Relaxed structures: Ba2MgZn3Al4

One point defect at a time was put into Ba2MgZn3Al4: Al vacancy (site 1 of 3); Zn vacancy (5-fold site); Ba vacancy. The perfect cell has 30 atoms. Its lattice was held, and the atoms relaxed.

A neutral Al vacancy (site 1 of 3) in Ba2MgZn3Al4 (P-4m2), 30-atom cell, relaxed in r2SCAN:
{"group": "C222", "cell": {"a": 6.375, "b": 19.125, "c": 11.568}, "sites": [["Al", "2d", 0, 0, 0.5], ["Al", "4h", 0, 0.1779, 0.5], ["Al", "4h", 0, 0.3253, 0.5], ["Al", "4k", 0.25, 0.25, 0.869], ["Al", "8l", 0.2434, 0.0824, 0.1429], ["Ba", "4k", 0.25, 0.25, 0.2474], ["Ba", "8l", 0.2413, 0.4189, 0.7317], ["Mg", "2a", 0, 0, 0], ["Mg", "4g", 0, 0.3402, 0], ["Zn", "2b", 0, 0.5, 0], ["Zn", "4g", 0, 0.1623, 0], ["Zn", "4k", 0.25, 0.25, 0.6359], ["Zn", "8l", 0.2359, 0.0892, 0.3831]]}

A neutral Al vacancy (site 1 of 3) in Ba2MgZn3Al4 (P-4m2), 30-atom cell, relaxed in PBEsol:
{"group": "C222", "cell": {"a": 6.316, "b": 18.947, "c": 11.405}, "sites": [["Al", "2d", 0, 0, 0.5], ["Al", "4h", 0, 0.1773, 0.5], ["Al", "4h", 0, 0.3258, 0.5], ["Al", "4k", 0.25, 0.25, 0.8685], ["Al", "8l", 0.2424, 0.0821, 0.1468], ["Ba", "4k", 0.25, 0.25, 0.2473], ["Ba", "8l", 0.2413, 0.4187, 0.7304], ["Mg", "2a", 0, 0, 0], ["Mg", "4g", 0, 0.3416, 0], ["Zn", "2b", 0, 0.5, 0], ["Zn", "4g", 0, 0.1617, 0], ["Zn", "4k", 0.25, 0.25, 0.6371], ["Zn", "8l", 0.2388, 0.0888, 0.3829]]}

A neutral Zn vacancy (5-fold site) in Ba2MgZn3Al4 (P-4m2), 30-atom cell, relaxed in r2SCAN:
29
Lattice="4.5079 -4.5079 0 9.0158 4.5079 0 0 0 11.5685" pbc="T T T"
Mg 4.594 -4.164 0.027
Zn 2.47 -2.198 0.039
Mg 8.93 -0.344 0.027
Zn 6.546 2.198 0.039
Al 11.27 0 1.47
Al 2.268 -0.046 1.622
Al 6.748 0.046 1.622
Ba 9.016 2.254 2.936
Ba 4.575 -2.21 3.02
Ba 4.441 2.21 3.02
Zn 11.27 0 4.168
Zn 2.212 -0.048 4.384
Zn 6.804 0.048 4.384
Al 9.124 -0.009 5.712
Al 13.415 0.009 5.712
Al 11.281 2.14 5.708
Al 6.751 2.368 5.708
Al 6.762 -2.254 5.795
Al 4.508 0 5.785
Zn 4.481 -2.281 7.195
Zn 9.043 -2.227 7.195
Ba 2.13 -0.125 8.515
Ba 6.886 0.125 8.515
Ba 11.27 0 8.73
Al 4.577 -2.138 9.802
Al 4.439 2.138 9.802
Al 9.016 2.254 10.729
Zn 6.762 -2.254 11.506
Mg 4.508 0 11.539

A neutral Zn vacancy (5-fold site) in Ba2MgZn3Al4 (P-4m2), 30-atom cell, relaxed in PBEsol:
29
Lattice="4.4658 -4.4658 0 8.9316 4.4658 0 0 0 11.4046" pbc="T T T"
Mg 4.565 -4.139 0.028
Zn 2.435 -2.166 0.038
Mg 8.833 -0.327 0.028
Zn 6.496 2.166 0.038
Al 11.164 0 1.459
Al 2.259 -0.034 1.645
Al 6.673 0.034 1.645
Ba 8.932 2.233 2.87
Ba 4.524 -2.198 2.998
Ba 4.407 2.198 2.998
Zn 11.164 0 4.1
Zn 2.195 -0.043 4.312
Zn 6.736 0.043 4.312
Al 9.029 0.038 5.641
Al 13.3 -0.038 5.641
Al 11.131 2.131 5.637
Al 6.732 2.334 5.637
Al 6.699 -2.233 5.715
Al 4.466 0 5.707
Zn 4.426 -2.274 7.077
Zn 8.971 -2.191 7.077
Ba 2.108 -0.126 8.385
Ba 6.823 0.126 8.385
Ba 11.164 0 8.611
Al 4.544 -2.109 9.642
Al 4.387 2.109 9.642
Al 8.932 2.233 10.491
Zn 6.699 -2.233 11.362
Mg 4.466 0 11.389

A neutral Ba vacancy in Ba2MgZn3Al4 (P-4m2), 30-atom cell, relaxed in r2SCAN:
29
Lattice="4.5079 -4.5079 0 9.0158 4.5079 0 0 0 11.5685" pbc="T T T"
Zn 6.762 -2.254 0.004
Mg 4.508 0 0.031
Mg 9.074 0.075 0.047
Mg 8.958 4.433 0.047
Al 2.206 -0.094 1.646
Al 6.81 0.094 1.646
Al 11.27 0 1.753
Ba 4.508 -2.273 2.981
Ba 9.016 -2.235 2.981
Zn 2.259 -0.004 4.299
Zn 6.756 0.004 4.299
Zn 11.27 0 4.353
Al 8.987 0.121 5.733
Al 6.879 2.229 5.733
Al 11.153 2.279 5.733
Al 9.044 4.387 5.733
Al 6.762 -2.254 5.752
Al 4.508 0 5.757
Zn 4.49 -2.278 7.175
Zn 9.034 -2.23 7.175
Zn 9.016 2.254 7.31
Ba 2.269 0.006 8.595
Ba 6.747 -0.006 8.595
Ba 11.27 0 8.561
Al 9.016 2.254 9.939
Al 4.513 -2.28 9.996
Al 9.011 -2.228 9.996
Zn 11.269 2.228 11.558
Zn 6.763 2.28 11.558

A neutral Ba vacancy in Ba2MgZn3Al4 (P-4m2), 30-atom cell, relaxed in PBEsol:
29
Lattice="4.4658 -4.4658 0 8.9316 4.4658 0 0 0 11.4046" pbc="T T T"
Zn 6.699 -2.233 0.011
Mg 4.466 0 0.03
Mg 8.986 0.044 0.03
Mg 8.877 4.422 0.03
Al 2.182 -0.098 1.644
Al 6.75 0.098 1.644
Al 11.164 0 1.739
Ba 4.469 -2.249 2.943
Ba 8.928 -2.217 2.943
Zn 2.241 -0.001 4.242
Zn 6.691 0.001 4.242
Zn 11.164 0 4.286
Al 6.699 -2.233 5.682
Al 4.466 0 5.686
Al 8.912 0.082 5.664
Al 6.776 2.217 5.664
Al 11.087 2.249 5.664
Al 8.951 4.384 5.664
Zn 4.458 -2.247 7.107
Zn 8.939 -2.219 7.107
Zn 8.932 2.233 7.193
Ba 11.164 0 8.433
Ba 2.239 -0.006 8.464
Ba 6.693 0.006 8.464
Al 4.484 -2.245 9.8
Al 8.913 -2.221 9.8
Al 8.932 2.233 9.783
Zn 11.176 2.205 11.385
Zn 6.687 2.261 11.385
